CdHg6Se5Te2 (R3m)

This crystal was modelled from MgZn6Se5Te2 (R3m; itself made from ZnSe by substitution) by replacing Zn by Hg, then replacing Mg by Cd.

The geometry is from r2SCAN (500 eV cutoff) under symmetry constraints. Values from the hybrid HSE06 and PBEsol follow a separate relaxation.

Computing times, on virtual CPUs of a shared AMD EPYC server
Method | k-points | One run
r2SCAN | 7×7×7 | 3.8 min on 2 CPUs
PBEsol | 7×7×7 | 2.4 min on 2 CPUs
HSE06 | 4×4×4 | 85 s on 8 CPUs
One run is the wall time to compute the 14-atom cell from scratch, at fixed geometry with those k-points, plus any analysis of its bands, orbitals and charges, which differs between methods. Semilocal runs correct the energies, forces and stresses of HSE06 for a coarse k-mesh, and a single run's time leaves them out.

The crystal is trigonal (R3m). Its primitive cell in POSCAR format:
CdHg6Se5Te2
1.0
-2.2253 3.8544 0
-4.4507 0 0
2.2253 1.2848 25.4102
Cd Hg Se Te
1 6 5 2
Direct
0.2898 0.4203 0.1305
0.0022 0.9956 0.9934
0.572 0.856 0.284
0.8534 0.2933 0.4399
0.1403 0.7194 0.5791
0.4276 0.1448 0.7173
0.7149 0.5703 0.8554
0.3245 0.351 0.0265
0.1756 0.6488 0.4732
0.4628 0.0744 0.6115
0.75 0.4999 0.7498
0.0373 0.9254 0.8881
0.6089 0.7822 0.1734
0.8907 0.2186 0.3279

Cd has 1 Se at 2.64 and 3 Te at 2.79 Å.

Formation energy (eV/atom): r2SCAN gives −0.284, HSE06 gives −0.344, PBEsol gives −0.218
Volume per atom (Å³): r2SCAN gives 31.14, HSE06 gives 31.07, PBEsol gives 30.33
Bulk modulus (GPa): PBEsol gives 48
Shear modulus (GPa): PBEsol gives 14
Debye temperature from elasticity (K): PBEsol gives 146
Highest TO phonon at Γ (cm⁻¹): r2SCAN gives 186, PBEsol gives 186

It has no band gap in r2SCAN. It has none in HSE06 either. The hybrid r2SCANh in a DFT program has no result, as its electronic state failed the program's own checks.

At 0 K, r2SCAN finds no imaginary vibration at the zone centre.